Relaxed structures: TaWMo

In TaWMo, every W atom was replaced by Ti or Nb. Each began in the structure of TaWMo, and the atoms and the lattice relaxed within its symmetry.

TaWMo (P3m1), relaxed in PBEsol (our DFT code):
{"group": "P3m1", "cell": {"a": 4.489, "c": 2.769}, "sites": [["Mo", "1b", "1/3", "2/3", 0.6718], ["Ta", "1c", "2/3", "1/3", 0.3394], ["W", "1a", 0, 0, 0.9888]]}

TaWMo (P3m1), relaxed in AM05 (VASP):
{"group": "P3m1", "cell": {"a": 4.483, "c": 2.765}, "sites": [["Mo", "1b", "1/3", "2/3", 0.6715], ["Ta", "1c", "2/3", "1/3", 0.3395], ["W", "1a", 0, 0, 0.9889]]}

TaWMo (P3m1), relaxed in r2SCAN (our DFT code):
{"group": "P3m1", "cell": {"a": 4.513, "c": 2.787}, "sites": [["Mo", "1b", "1/3", "2/3", 0.6726], ["Ta", "1c", "2/3", "1/3", 0.3403], ["W", "1a", 0, 0, 0.9871]]}

TaWMo (P3m1), relaxed in optB88-vdW (CP2K):
{"group": "P3m1", "cell": {"a": 4.532, "c": 2.799}, "sites": [["Mo", "1b", "1/3", "2/3", 0.6723], ["Ta", "1c", "2/3", "1/3", 0.3402], ["W", "1a", 0, 0, 0.9874]]}

TaTiMo (P3m1), relaxed in AM05 (VASP):
{"group": "P3m1", "cell": {"a": 4.465, "c": 2.822}, "sites": [["Mo", "1b", "1/3", "2/3", 0.6631], ["Ta", "1c", "2/3", "1/3", 0.3705], ["Ti", "1a", 0, 0, 0.9664]]}

TaTiMo (P3m1), relaxed in r2SCAN (our DFT code):
{"group": "P3m1", "cell": {"a": 4.496, "c": 2.864}, "sites": [["Mo", "1b", "1/3", "2/3", 0.6625], ["Ta", "1c", "2/3", "1/3", 0.3757], ["Ti", "1a", 0, 0, 0.9617]]}

TaTiMo (P3m1), relaxed in optB88-vdW (CP2K):
{"group": "P3m1", "cell": {"a": 4.504, "c": 2.871}, "sites": [["Mo", "1b", "1/3", "2/3", 0.6634], ["Ta", "1c", "2/3", "1/3", 0.3735], ["Ti", "1a", 0, 0, 0.9631]]}

TaNbMo (P3m1), relaxed in PBEsol (our DFT code):
{"group": "P3m1", "cell": {"a": 4.504, "c": 2.857}, "sites": [["Mo", "1b", "1/3", "2/3", 0.6715], ["Nb", "1a", 0, 0, 0.984], ["Ta", "1c", "2/3", "1/3", 0.3445]]}

TaNbMo (P3m1), relaxed in AM05 (VASP):
{"group": "P3m1", "cell": {"a": 4.501, "c": 2.848}, "sites": [["Mo", "1b", "1/3", "2/3", 0.6715], ["Nb", "1a", 0, 0, 0.9837], ["Ta", "1c", "2/3", "1/3", 0.3448]]}

TaNbMo (P3m1), relaxed in r2SCAN (our DFT code):
{"group": "P3m1", "cell": {"a": 4.527, "c": 2.896}, "sites": [["Mo", "1b", "1/3", "2/3", 0.6718], ["Nb", "1a", 0, 0, 0.9784], ["Ta", "1c", "2/3", "1/3", 0.3498]]}

TaNbMo (P3m1), relaxed in optB88-vdW (CP2K):
{"group": "P3m1", "cell": {"a": 4.55, "c": 2.899}, "sites": [["Mo", "1b", "1/3", "2/3", 0.6715], ["Nb", "1a", 0, 0, 0.9823], ["Ta", "1c", "2/3", "1/3", 0.3462]]}

TaTiMo (P3m1), held on the lattice of TaWMo, relaxed in PBEsol (our DFT code):
{"group": "P3m1", "cell": {"a": 4.489, "c": 2.769}, "sites": [["Mo", "1b", "1/3", "2/3", 0.6625], ["Ta", "1c", "2/3", "1/3", 0.3698], ["Ti", "1a", 0, 0, 0.9677]]}

TaTiMo (P3m1), held on the lattice of TaWMo, relaxed in AM05 (VASP):
{"group": "P3m1", "cell": {"a": 4.484, "c": 2.765}, "sites": [["Mo", "1b", "1/3", "2/3", 0.6629], ["Ta", "1c", "2/3", "1/3", 0.3692], ["Ti", "1a", 0, 0, 0.9679]]}

TaTiMo (P3m1), held on the lattice of TaWMo, relaxed in r2SCAN (our DFT code):
{"group": "P3m1", "cell": {"a": 4.513, "c": 2.786}, "sites": [["Mo", "1b", "1/3", "2/3", 0.6622], ["Ta", "1c", "2/3", "1/3", 0.374], ["Ti", "1a", 0, 0, 0.9638]]}

TaTiMo (P3m1), held on the lattice of TaWMo, relaxed in optB88-vdW (CP2K):
{"group": "P3m1", "cell": {"a": 4.532, "c": 2.799}, "sites": [["Mo", "1b", "1/3", "2/3", 0.6633], ["Ta", "1c", "2/3", "1/3", 0.3725], ["Ti", "1a", 0, 0, 0.9642]]}
